Relaxed structures: PtCu5Sn6

Biaxial strain was applied to PtCu5Sn6 in the (001) plane. Positive strain is tensile. Indices refer to the conventional cell of the ordered crystal (C2/m). On the hexagonal axes of the simpler crystal in which Cu and Pt aren't told apart, (001) is of the type {10-11}. The atoms and the rest of the lattice relaxed, so that the only stress is the imposed one.

PtCu5Sn6 (C2/m), +1% biaxial strain in the (001) plane, relaxed in PBEsol (GPAW):
{"group": "C2/m", "cell": {"a": 12.549, "b": 4.16, "c": 8.642, "beta": 90.58}, "sites": [["Cu", "2d", 0, 0.5, 0.5], ["Cu", "4i", 0.1666, 0.5, 0.3359], ["Cu", "4i", 0.1738, 0, 0.8314], ["Pt", "2a", 0, 0, 0], ["Sn", "4i", 0.0314, 0.5, 0.8033], ["Sn", "4i", 0.1373, 0, 0.5245], ["Sn", "4i", 0.1934, 0, 0.143]]}

PtCu5Sn6 (C2/m), +2% biaxial strain in the (001) plane, relaxed in PBEsol (GPAW):
{"group": "C2/m", "cell": {"a": 12.673, "b": 4.201, "c": 8.569, "beta": 90.76}, "sites": [["Cu", "2d", 0, 0.5, 0.5], ["Cu", "4i", 0.1668, 0.5, 0.3362], ["Cu", "4i", 0.1742, 0, 0.832], ["Pt", "2a", 0, 0, 0], ["Sn", "4i", 0.0324, 0.5, 0.8049], ["Sn", "4i", 0.136, 0, 0.5235], ["Sn", "4i", 0.1934, 0, 0.1444]]}

PtCu5Sn6 (C2/m), +3% biaxial strain in the (001) plane, relaxed in PBEsol (GPAW):
{"group": "C2/m", "cell": {"a": 12.798, "b": 4.243, "c": 8.5, "beta": 90.95}, "sites": [["Cu", "2d", 0, 0.5, 0.5], ["Cu", "4i", 0.167, 0.5, 0.3364], ["Cu", "4i", 0.1745, 0, 0.8321], ["Pt", "2a", 0, 0, 0], ["Sn", "4i", 0.0335, 0.5, 0.8063], ["Sn", "4i", 0.1345, 0, 0.5222], ["Sn", "4i", 0.1935, 0, 0.1457]]}

PtCu5Sn6 (C2/m), +3% biaxial strain in the (001) plane, other dimensions held, relaxed in PBEsol (GPAW):
{"group": "C2/m", "cell": {"a": 12.797, "b": 4.243, "c": 8.719, "beta": 90.42}, "sites": [["Cu", "2d", 0, 0.5, 0.5], ["Cu", "4i", 0.1671, 0.5, 0.3362], ["Cu", "4i", 0.174, 0, 0.8321], ["Pt", "2a", 0, 0, 0], ["Sn", "4i", 0.0308, 0.5, 0.8054], ["Sn", "4i", 0.1365, 0, 0.5242], ["Sn", "4i", 0.1924, 0, 0.1434]]}
